Computed properties of GeBiInS4 (R3m)

This crystal was built from GeBiSbTe4 (R3m; itself made from GeSb2Te4 by substitution) by replacing Te by S, then replacing Sb by In.

VASP relaxed the cell in rev-vdW-DF2, with PBE PAW potentials (S, Ge_d, In_d, Bi_d), a 500 eV cutoff, Gaussian smearing of 0.1 eV.

Computing times, on virtual CPUs of a shared server
Method | k-points | One run
rev-vdW-DF2 (VASP) | 11×11×11 | 4.3 min on 8 CPUs
One run is the wall time to compute the 7-atom cell from scratch, at fixed geometry with those k-points, plus any analysis of its bands, orbitals and charges, which differs between methods.

Spin-orbit coupling is left out of the properties listed below, though the crystal holds Bi. The formation energy's elemental references include the S8 molecule.

data_GeBiInS4
_symmetry_space_group_name_H-M 'R3m'
_symmetry_Int_Tables_number 160
_cell_length_a 3.882
_cell_length_b 3.882
_cell_length_c 37.26
_cell_angle_alpha 90
_cell_angle_beta 90
_cell_angle_gamma 120
loop_
_atom_site_label
_atom_site_fract_x
_atom_site_fract_y
_atom_site_fract_z
Ge1 0 0 0.4311
In1 0 0 0.0038
S1 0 0 0.1295
S2 0 0 0.8652
S3 0 0 0.2931
S4 0 0 0.7051
Bi1 0 0 0.5723

In has 6 S at 2.59 to 2.78 Å; Ge has 3 S at 2.53 Å; Bi has 6 S at 2.70 to 3.02 Å.

Method | Band gap (eV) | Formation energy (eV/atom) | Volume per atom (Å³)
rev-vdW-DF2 | 0.16 | −0.473 | 23.15

The rev-vdW-DF2 gap is so narrow that the bands may be crossed or inverted. Local-orbital LDA in the program CP2K disagrees on the volume per atom, giving 21.48 Å³.